Crystal record: KVAl10O17 (Cm)

The starting structure is that of NaAl11O17 (R3m), with the Al on one of its sites replaced by V, and Na replaced by K.

Method
VASP relaxed the atoms and the lattice in PBE+U, with PBE PAW potentials (O, Al, K_sv, V_pv), a 520 eV cutoff, Gaussian smearing of 0.05 eV, U = 3.25 eV on V d and 5×5×5 k-points along the computed cell's own vectors. r2SCAN was run once at that geometry, with no U, from the same starting spins. The spins are collinear and spin–orbit coupling is left out, so no moment has an orbital part. An atom's moment is the part within a sphere round it, so the atoms' moments needn't add up to the cell's. In a test, such moments on V to Ni lay typically 0.2 to 0.4 μB from measured ordered moments.

Computing times, on virtual CPUs of a shared server
Method | k-points | Work | Runs | Total CPU time
PBE+U (VASP) | 5×5×5 | 1 cell of 29 atoms, relaxed | 12 | 15 h
r2SCAN (VASP) | 5×5×5 | 1 cell of 29 atoms, fixed geometry | 1 | 3.5 h
A total includes any relaxation, mostly from another method's geometry, and further runs for band edges, spin states, other properties or references, whose cells and meshes can differ.

The relaxed crystal lies within 0.1 Å of the higher symmetry R3m. In a test of crystals so near a higher symmetry, about one in twenty had stopped over 1 meV per atom short of its minimum. The PBE+U formation energy is against the pure elements, each relaxed by the same method but with no U on V. It includes the fitted corrections of Wang et al. (2021) that the Materials Project uses: −0.687 eV for each O and −1.700 eV for each V. In a test on known compounds, such values lay typically 0.05 eV per atom from measured enthalpies, and over 0.18 in one case of ten. It doesn't show whether the crystal is stable against other compounds.

Structure
The crystal is monoclinic (Cm). Its 29-atom cell in extended XYZ format, in Å:
29
Lattice="-5.6866 0 0 2.8433 -4.9381 -0.0125 2.8433 1.6753 11.5596" pbc="T T T"
O -0.001 0.02 10.272
O -0.001 0.003 3.232
O 4.304 -2.469 10.34
O -1.386 -0.8 1.194
O -1.396 -2.48 3.362
O -1.406 -0.792 8.184
O -2.844 0.036 3.357
O -2.844 -1.631 5.767
O -2.844 -3.326 1.205
O 2.842 0.067 10.33
O 2.842 -3.293 8.188
O 1.394 -2.48 3.362
O 1.404 -0.792 8.184
O 1.381 -2.469 10.34
O -4.302 -0.8 1.194
O -0.001 -3.286 1.26
O -0.001 -3.269 8.292
Al 1.403 0.826 9.072
Al -0.001 -1.601 9.05
Al -1.405 0.826 9.072
Al -2.844 -1.638 4.044
Al 2.842 -1.631 7.495
Al -2.844 -1.648 0.559
Al 2.842 -1.616 10.96
Al 1.413 -4.099 2.449
Al -0.001 -1.652 2.469
Al -1.415 -4.099 2.449
K -0.001 -3.312 5.64
V -0.001 -3.262 11.537

Spin moments in μB, in the same order of atoms:
PBE+U: 0.00 0.00 0.00 0.00 0.00 0.00 0.00 0.00 0.00 0.00 0.00 0.00 0.00 0.00 0.00 0.00 0.00 0.00 0.00 0.00 0.00 0.00 0.00 0.00 0.00 0.00 0.00 0.00 1.88
r2SCAN: 0.00 0.00 0.00 0.00 0.00 0.00 0.00 0.00 0.01 0.01 0.00 0.00 0.00 0.00 0.00 0.00 0.00 0.00 0.00 0.00 0.00 0.00 0.01 0.01 0.00 0.00 0.00 0.00 1.84

Results
Net spin moment of the 29-atom cell: PBE+U gives 2.00 μB, r2SCAN gives 2.00 μB
Formation energy: PBE+U gives −3.282 eV/atom
Volume: PBE+U gives 11.19 Å³ per atom

In PBE+U the state given has parallel spins, and a gap at the computed k-points. Its spins started with sizes of 3 μB on V. The crystal was relaxed from a start with parallel spins. No other order was tried, so the true one is left open. While the symmetry was kept, the lowest of these states had partly filled d levels and no gap. So it was relaxed again with no symmetry, which lets the d orbitals fill otherwise. That lowered it by 20 meV per atom, and gave the structure and values here. The orders weren't compared again. Any distortions of under 0.02 Å were then averaged out. The crystal started in the space group R3m and ended in Cm. That change may belong to this one state at 0 K, and need not be seen in a sample.